Cubic HfAgCuAl from first principles

This crystal was derived from ScAgCuAl (F-43m) by replacing Sc by Hf.

How was it computed?
r2SCAN: meta-GGA DFT (VASP), gave the structure
HSE06: hybrid DFT (VASP), relaxed for itself
PBEsol: plane-wave DFT (VASP), relaxed for itself
PET-OMat-S: machine-learned potential, relaxed for itself

Computing times, on virtual CPUs of a shared Intel Xeon server
Method | k-points | One run
r2SCAN (VASP) | 10×10×10 | not given
r2SCAN (GPAW) | 10×10×10 | 85 s on 2 CPUs
PBEsol (VASP) | 10×10×10 | not given
MS1 (VASP) | 10×10×10 | not given
SCAN (VASP) | 10×10×10 | not given
HSE06 (VASP) | 8×8×8 | not given
PET-OMat-S | n/a | under 1 s on 1 CPU
One run is the wall time to compute the 4-atom cell from scratch, at fixed geometry with those k-points, plus any analysis of its bands, orbitals and charges, which differs between methods. HSE06 (VASP) takes its exact exchange from every second k-point along each axis.

The Fermi velocity is from interpolated bands, which at times puts it 10 to 20% too low. HSE06 tends to make a metal's bands too wide and its moments too large, so a GGA is often nearer to measurement. The density of states is a broadened average over interpolated bands, and can be 20% or more from the value at the Fermi level itself.

Where are the atoms?
The crystal is cubic, F-43m (No. 216), with a = 6.368 Å. Its sites are Al 4b (0, 0, 1/2); Hf 4a (0, 0, 0); Cu 4c (1/4, 1/4, 1/4); Ag 4d (1/4, 1/4, 3/4).

What does the calculation predict?
Property | r2SCAN | HSE06 | PBEsol | PET-OMat-S
Formation energy (eV/atom) | −0.186 | −0.176 | −0.210 | −0.182
Volume per atom (Å³) | 16.14 | 16.30 | 15.93 | 16.51
Bulk modulus (GPa) | 140 | n/a | 141 | 126
Density of states at E_F (states/eV per atom) | 0.30 | 0.26 | 0.32 | n/a
Shear modulus (GPa) | 38 | n/a | 36 | 27
Debye temperature from elasticity (K) | 263 | n/a | 257 | 225
Highest phonon at Γ (cm⁻¹) | n/a | n/a | 235 | 223
Mean Fermi velocity (10⁵ m/s) | 7.9 | 9.1 | 7.4 | n/a

It has no band gap in r2SCAN. It has none in HSE06 either.

What is known of its stability?
At 0 K, PBEsol finds no imaginary vibration at the zone centre.